Relaxed structures: Co2PtNiSi4

Hydrostatic pressure was applied to Co2PtNiSi4. The atoms and the lattice relaxed at each pressure.

Co2PtNiSi4 (Pm), relaxed in PBEsol (GPAW):
{"group": "Pm", "cell": {"a": 5.18, "b": 3.318, "c": 5.802, "beta": 90.23}, "sites": [["Co", "1a", 0.0046, 0, 0.1986], ["Co", "1b", 0.4949, 0.5, 0.694], ["Ni", "1a", 0.5121, 0, 0.3061], ["Pt", "1b", 0.9943, 0.5, 0.8077], ["Si", "1a", 0.1932, 0, 0.5626], ["Si", "1a", 0.6652, 0, 0.9276], ["Si", "1b", 0.3192, 0.5, 0.0917], ["Si", "1b", 0.8166, 0.5, 0.4117]]}

Co2PtNiSi4 (Pm), relaxed in PBE (VASP):
{"group": "Pm", "cell": {"a": 5.224, "b": 3.338, "c": 5.862, "beta": 90.21}, "sites": [["Co", "1a", 0.0038, 0, 0.2], ["Co", "1b", 0.4956, 0.5, 0.695], ["Ni", "1a", 0.511, 0, 0.3053], ["Pt", "1b", 0.995, 0.5, 0.8068], ["Si", "1a", 0.1928, 0, 0.5621], ["Si", "1a", 0.6658, 0, 0.9284], ["Si", "1b", 0.3191, 0.5, 0.0895], ["Si", "1b", 0.8169, 0.5, 0.4128]]}

Co2PtNiSi4 (Pm), at 1.5 GPa, relaxed in PBEsol (GPAW):
{"group": "Pm", "cell": {"a": 5.171, "b": 3.308, "c": 5.787, "beta": 90.24}, "sites": [["Co", "1a", 0.0048, 0, 0.1983], ["Co", "1b", 0.4946, 0.5, 0.6936], ["Ni", "1a", 0.5124, 0, 0.3066], ["Pt", "1b", 0.994, 0.5, 0.808], ["Si", "1a", 0.1931, 0, 0.5624], ["Si", "1a", 0.6647, 0, 0.9277], ["Si", "1b", 0.3195, 0.5, 0.0919], ["Si", "1b", 0.8169, 0.5, 0.4116]]}

Co2PtNiSi4 (Pm), at 1.5 GPa, relaxed in PBE (VASP):
{"group": "Pm", "cell": {"a": 5.215, "b": 3.325, "c": 5.847, "beta": 90.22}, "sites": [["Co", "1a", 0.004, 0, 0.1997], ["Co", "1b", 0.4954, 0.5, 0.6946], ["Ni", "1a", 0.5114, 0, 0.3057], ["Pt", "1b", 0.9947, 0.5, 0.8071], ["Si", "1a", 0.1926, 0, 0.5618], ["Si", "1a", 0.6653, 0, 0.9285], ["Si", "1b", 0.3194, 0.5, 0.0897], ["Si", "1b", 0.8172, 0.5, 0.4128]]}

Co2PtNiSi4 (Pm), at 3 GPa, relaxed in PBEsol (GPAW):
{"group": "Pm", "cell": {"a": 5.163, "b": 3.297, "c": 5.773, "beta": 90.25}, "sites": [["Co", "1a", 0.005, 0, 0.198], ["Co", "1b", 0.4944, 0.5, 0.6932], ["Ni", "1a", 0.5127, 0, 0.307], ["Pt", "1b", 0.9938, 0.5, 0.8083], ["Si", "1a", 0.1929, 0, 0.5622], ["Si", "1a", 0.6643, 0, 0.9278], ["Si", "1b", 0.3197, 0.5, 0.0921], ["Si", "1b", 0.8171, 0.5, 0.4116]]}

Co2PtNiSi4 (Pm), at 3 GPa, relaxed in PBE (VASP):
{"group": "Pm", "cell": {"a": 5.207, "b": 3.313, "c": 5.832, "beta": 90.23}, "sites": [["Co", "1a", 0.0043, 0, 0.1993], ["Co", "1b", 0.4951, 0.5, 0.6941], ["Ni", "1a", 0.5117, 0, 0.3062], ["Pt", "1b", 0.9944, 0.5, 0.8075], ["Si", "1a", 0.1925, 0, 0.5615], ["Si", "1a", 0.6648, 0, 0.9287], ["Si", "1b", 0.3196, 0.5, 0.0898], ["Si", "1b", 0.8175, 0.5, 0.4129]]}

Co2PtNiSi4 (Pm), at 4.5 GPa, relaxed in PBEsol (GPAW):
{"group": "Pm", "cell": {"a": 5.156, "b": 3.287, "c": 5.76, "beta": 90.26}, "sites": [["Co", "1a", 0.0052, 0, 0.1977], ["Co", "1b", 0.4942, 0.5, 0.6928], ["Ni", "1a", 0.513, 0, 0.3074], ["Pt", "1b", 0.9936, 0.5, 0.8085], ["Si", "1a", 0.1928, 0, 0.5619], ["Si", "1a", 0.6638, 0, 0.9279], ["Si", "1b", 0.3199, 0.5, 0.0922], ["Si", "1b", 0.8174, 0.5, 0.4116]]}

Co2PtNiSi4 (Pm), at 4.5 GPa, relaxed in PBE (VASP):
{"group": "Pm", "cell": {"a": 5.199, "b": 3.3, "c": 5.819, "beta": 90.24}, "sites": [["Co", "1a", 0.0045, 0, 0.1989], ["Co", "1b", 0.4949, 0.5, 0.6937], ["Ni", "1a", 0.5121, 0, 0.3066], ["Pt", "1b", 0.9942, 0.5, 0.8078], ["Si", "1a", 0.1924, 0, 0.5612], ["Si", "1a", 0.6644, 0, 0.9289], ["Si", "1b", 0.3199, 0.5, 0.0899], ["Si", "1b", 0.8177, 0.5, 0.4129]]}

Co2PtNiSi4 (Pm), at 6 GPa, relaxed in PBEsol (GPAW):
{"group": "Pm", "cell": {"a": 5.149, "b": 3.276, "c": 5.748, "beta": 90.26}, "sites": [["Co", "1a", 0.0054, 0, 0.1974], ["Co", "1b", 0.494, 0.5, 0.6924], ["Ni", "1a", 0.5133, 0, 0.3078], ["Pt", "1b", 0.9934, 0.5, 0.8088], ["Si", "1a", 0.1927, 0, 0.5617], ["Si", "1a", 0.6634, 0, 0.9281], ["Si", "1b", 0.3202, 0.5, 0.0923], ["Si", "1b", 0.8176, 0.5, 0.4116]]}

Co2PtNiSi4 (Pm), at 6 GPa, relaxed in PBE (VASP):
{"group": "Pm", "cell": {"a": 5.192, "b": 3.288, "c": 5.806, "beta": 90.25}, "sites": [["Co", "1a", 0.0047, 0, 0.1986], ["Co", "1b", 0.4947, 0.5, 0.6933], ["Ni", "1a", 0.5124, 0, 0.307], ["Pt", "1b", 0.994, 0.5, 0.8081], ["Si", "1a", 0.1923, 0, 0.5609], ["Si", "1a", 0.664, 0, 0.9291], ["Si", "1b", 0.3201, 0.5, 0.0901], ["Si", "1b", 0.818, 0.5, 0.413]]}
